Relaxed structures: CaNbO3

Films of CaNbO3 with (001) faces were cut to different thicknesses. Each has the bulk's composition, and bare surfaces. The in-plane lattice was held at the bulk's, and all atoms relaxed.

CaNbO3 (Pnma), relaxed in r2SCAN:
{"group": "Pnma", "cell": {"a": 5.652, "b": 7.876, "c": 5.493}, "sites": [["Ca", "4c", 0.0511, 0.25, 0.4907], ["Nb", "4a", 0, 0, 0], ["O", "4c", 0.0255, 0.75, 0.0843], ["O", "8d", 0.2042, 0.5443, 0.6998]]}

CaNbO3 (Pnma), relaxed in PBEsol:
{"group": "Pnma", "cell": {"a": 5.634, "b": 7.842, "c": 5.461}, "sites": [["Ca", "4c", 0.0521, 0.25, 0.4907], ["Nb", "4a", 0, 0, 0], ["O", "4c", 0.0254, 0.75, 0.084], ["O", "8d", 0.2038, 0.5441, 0.6995]]}

The (001) surface of CaNbO3 (Pnma), 5.5 Å film, relaxed in r2SCAN:
20
Lattice="5.6516 0 0 0 7.8759 0 0 0 17.9098" pbc="T T F"
O 1.607 0.234 6.695
O 1.607 3.704 6.695
Ca 2.638 5.907 7.139
Ca 3.052 1.969 7.42
O 0.271 5.907 7.584
Nb 0.176 3.942 7.822
Nb 0.176 7.872 7.822
O 5.439 1.969 8.146
O 3.82 4.173 8.261
O 3.82 7.641 8.261
O 0.994 4.173 9.648
O 0.994 7.641 9.648
O 2.613 1.969 9.764
Nb 3.002 3.942 10.088
Nb 3.002 7.872 10.088
O 3.097 5.907 10.326
Ca 0.226 1.969 10.489
Ca 5.464 5.907 10.771
O 4.433 0.234 11.214
O 4.433 3.704 11.214

The (001) surface of CaNbO3 (Pnma), 5.5 Å film, relaxed in PBEsol:
20
Lattice="5.634 0 0 0 7.8421 0 0 0 17.9098" pbc="T T F"
O 1.609 0.232 6.712
O 1.609 3.689 6.712
Ca 2.606 5.882 7.149
Ca 3.037 1.961 7.439
O 0.28 5.882 7.601
Nb 0.176 3.924 7.845
Nb 0.176 7.839 7.845
O 5.415 1.961 8.137
O 3.813 4.16 8.25
O 3.813 7.603 8.25
O 0.996 4.16 9.66
O 0.996 7.603 9.66
O 2.598 1.961 9.773
Nb 2.993 3.924 10.065
Nb 2.993 7.839 10.065
O 3.097 5.882 10.309
Ca 0.22 1.961 10.471
Ca 5.423 5.882 10.761
O 4.426 0.232 11.198
O 4.426 3.689 11.198

The (001) surface of CaNbO3 (Pnma), 8.2 Å film, relaxed in r2SCAN:
30
Lattice="5.6516 0 0 0 7.8759 0 0 0 20.6402" pbc="T T F"
O 1.784 0.05 6.704
O 1.784 3.888 6.704
O 5.298 5.907 6.934
Ca 2.987 5.907 7.291
Ca 3.046 1.969 7.554
Nb 0.163 4.048 7.586
Nb 0.163 7.766 7.586
O 5.537 1.969 7.83
O 3.956 4.207 8.629
O 3.956 7.606 8.629
O 1.048 4.196 9.35
O 1.048 7.618 9.35
O 2.684 1.969 9.881
Ca 0.242 1.969 10.174
Nb 2.826 0 10.32
Nb 2.826 3.938 10.32
Ca 5.41 5.907 10.466
O 2.968 5.907 10.759
O 4.604 0.258 11.29
O 4.604 3.68 11.29
O 1.695 0.269 12.011
O 1.695 3.669 12.011
O 0.114 5.907 12.81
Nb 5.488 0.11 13.054
Nb 5.488 3.828 13.054
Ca 2.606 5.907 13.087
Ca 2.664 1.969 13.349
O 0.353 1.969 13.706
O 3.868 3.988 13.936
O 3.868 7.826 13.936

The (001) surface of CaNbO3 (Pnma), 8.2 Å film, relaxed in PBEsol:
30
Lattice="5.634 0 0 0 7.8421 0 0 0 20.6402" pbc="T T F"
O 1.791 0.04 6.74
O 1.791 3.881 6.74
O 5.271 5.882 6.933
Ca 2.984 5.882 7.326
Ca 3.018 1.961 7.592
Nb 0.155 4.033 7.61
Nb 0.155 7.73 7.61
O 5.517 1.961 7.81
O 3.953 4.168 8.63
O 3.953 7.595 8.63
O 1.041 4.179 9.356
O 1.041 7.584 9.356
O 2.66 1.961 9.899
Ca 0.241 1.961 10.159
Nb 2.817 0 10.32
Nb 2.817 3.921 10.32
Ca 5.393 5.882 10.482
O 2.974 5.882 10.741
O 4.593 0.258 11.284
O 4.593 3.663 11.284
O 1.681 0.247 12.01
O 1.681 3.674 12.01
O 0.117 5.882 12.83
Nb 5.479 0.112 13.03
Nb 5.479 3.809 13.03
Ca 2.616 5.882 13.048
Ca 2.65 1.961 13.314
O 0.363 1.961 13.707
O 3.843 3.961 13.901
O 3.843 7.802 13.901

The (001) surface of CaNbO3 (Pnma), 10.9 Å film, relaxed in r2SCAN:
40
Lattice="5.6516 0 0 0 7.8759 0 0 0 23.3705" pbc="T T F"
O 1.81 0.102 6.688
O 1.81 3.836 6.688
Ca 3.058 5.907 7.248
O 5.468 5.907 7.185
Ca 3.099 1.969 7.485
Nb 0.198 3.976 7.566
Nb 0.198 7.838 7.566
O 5.483 1.969 7.83
O 3.939 4.262 8.703
O 3.939 7.552 8.703
O 1.014 4.21 9.352
O 1.014 7.604 9.352
O 2.631 1.969 9.814
Nb 2.783 0.007 10.292
Ca 0.202 1.969 10.289
Nb 2.783 3.931 10.292
Ca 5.277 5.907 10.256
O 2.89 5.907 10.778
O 4.46 0.365 11.407
O 4.46 3.573 11.407
O 1.634 0.365 11.964
O 1.634 3.573 11.964
O 0.065 5.907 12.592
Nb 5.609 0.007 13.078
Ca 3.028 1.969 13.081
Nb 5.609 3.931 13.078
Ca 2.451 5.907 13.115
O 5.457 1.969 13.557
O 3.84 4.21 14.018
O 3.84 7.604 14.018
O 1.113 4.262 14.668
O 1.113 7.552 14.668
O 2.657 1.969 15.541
Nb 3.024 3.976 15.805
Nb 3.024 7.838 15.805
Ca 0.273 1.969 15.885
Ca 0.232 5.907 16.122
O 2.642 5.907 16.186
O 4.636 0.102 16.683
O 4.636 3.836 16.683

The (001) surface of CaNbO3 (Pnma), 10.9 Å film, relaxed in PBEsol:
40
Lattice="5.634 0 0 0 7.8421 0 0 0 23.3705" pbc="T T F"
O 1.8 0.052 6.751
O 1.8 3.869 6.751
O 5.293 5.882 6.948
Ca 2.996 5.882 7.308
Ca 3.043 1.961 7.558
Nb 0.156 4.017 7.605
Nb 0.156 7.746 7.605
O 5.489 1.961 7.811
O 3.962 4.215 8.658
O 3.962 7.548 8.658
O 1.007 4.158 9.368
O 1.007 7.606 9.368
O 2.675 1.961 9.868
Ca 0.2 1.961 10.241
Nb 2.803 0.017 10.305
Nb 2.803 3.904 10.305
Ca 5.299 5.882 10.356
O 2.932 5.882 10.727
O 4.478 0.309 11.395
O 4.478 3.612 11.395
O 1.661 0.309 11.975
O 1.661 3.612 11.975
O 0.115 5.882 12.644
Ca 2.482 5.882 13.014
Nb 5.62 0.017 13.065
Ca 3.017 1.961 13.13
Nb 5.62 3.904 13.065
O 5.492 1.961 13.502
O 3.824 4.158 14.003
O 3.824 7.606 14.003
O 1.145 4.215 14.713
O 1.145 7.548 14.713
O 2.672 1.961 15.559
Ca 0.226 1.961 15.813
Nb 2.973 4.017 15.766
Nb 2.973 7.746 15.766
Ca 0.179 5.882 16.063
O 2.476 5.882 16.423
O 4.617 0.052 16.62
O 4.617 3.869 16.62
